MnFe2Co2 (C2/m)

The starting structure is that of Fe (Im-3m), with 2/5 of the Fe replaced by Co and 1/5 of the Fe replaced by Mn in one ordered arrangement.

How was it computed?
PBE: plane-wave DFT (VASP), gave the structure
PET-OMat-S: machine-learned potential, relaxed for itself

Computing times, on virtual CPUs of a shared server
Method | k-points | One run
PBE (VASP) | 14×14×14 | 3.5 min on 16 CPUs
PET-OMat-S | n/a | under 1 s on 1 CPU
One run is the wall time to compute the 5-atom cell from scratch, at fixed geometry with those k-points, plus any analysis of its bands, orbitals and charges, which differs between methods.

The density of states is a broadened average over interpolated bands, and can be 20% or more from the value at the Fermi level itself. The formation energy's elemental references include antiferromagnetic fcc Mn. The spins were started parallel, and another order may lie lower.

What does the calculation predict?
Property | PBE | PET-OMat-S
Formation energy (eV/atom) | 0.024 | 0.012
Spin moment per atom (μB) | 2.29 | n/a
Volume per atom (Å³) | 11.67 | 11.55
Bulk modulus (GPa) | n/a | 137
Density of states at E_F (states/eV per atom) | 0.86 | n/a

It has no band gap in PBE, and the states at the Fermi level are mainly Fe d, Co d and Mn d. The force field MEAM disagrees on the bulk modulus, giving 190 GPa.

What is known of its stability?
At 0 K, PET-OMat-S finds no imaginary vibration in a supercell of 80 atoms. In PBE it is unstable against its elements.

Where are the atoms?
Monoclinic, C2/m (No. 12), with a = 9.062 Å, b = 2.835 Å, c = 6.360 Å, β = 134.4°
Mn 2a (0, 0, 0)
Fe 4i (0.192, 0, 0.794)
Co 4i (0.398, 0, 0.596)